Crystal record: LiGaSe2 (R3m)

The starting structure is that of HgTe (F-43m), with Hg replaced by equal parts of Li and Ga and Te replaced by Se in one ordered arrangement.

Method
Structure relaxed by PBE in the program GPAW. Also run on that structure: the hybrid HSE06 (VASP) and r2SCAN+D3(BJ) (GPAW). Relaxed separately: the machine-learned potential PET-OMAD-S+D3(BJ).

Computing times, on virtual CPUs of a shared server
Method | k-points | One run
PBE (GPAW) | 8×8×8 | 57 s on 2 CPUs
r2SCAN+D3(BJ) (GPAW) | 8×8×8 | 4.2 min on 2 CPUs
HSE06 (VASP) | 5×5×5 | not given
PET-OMAD-S+D3(BJ) | n/a | under 1 s on 1 CPU
One run is the wall time to compute the 4-atom cell from scratch, at fixed geometry with those k-points, plus any analysis of its bands, orbitals and charges, which differs between methods.

Structure
data_LiGaSe2
_symmetry_space_group_name_H-M 'R3m'
_symmetry_Int_Tables_number 160
_cell_length_a 4.055
_cell_length_b 4.055
_cell_length_c 20.378
_cell_angle_alpha 90
_cell_angle_beta 90
_cell_angle_gamma 120
loop_
_atom_site_label
_atom_site_fract_x
_atom_site_fract_y
_atom_site_fract_z
Li1 0 0 0.4901
Ga1 0 0 0.011
Se1 0 0 0.1246
Se2 0 0 0.6243

Li has 4 Se at 2.43 to 2.74 Å; Ga has 4 Se at 2.32 to 2.58 Å.

Stability
At 0 K, PBE finds no imaginary vibration at the zone centre.

Properties
Property | Method and value
Band gap (eV) | PBE gives 0.00, HSE06 gives 0.82, r2SCAN+D3(BJ) gives 0.27
Formation energy (eV/atom) | PBE gives −0.818, PET-OMAD-S+D3(BJ) gives −0.760
Volume per atom (Å³) | PBE gives 24.18, PET-OMAD-S+D3(BJ) gives 21.82
Bulk modulus (GPa) | PBE gives 32, PET-OMAD-S+D3(BJ) gives 40
Highest TO phonon at Γ (cm⁻¹) | PBE gives 407, PET-OMAD-S+D3(BJ) gives 464

It has no band gap in PBE.

Experiment
A sample of this composition has been made, with a cell that fits I-42d (Jomaa, 2023).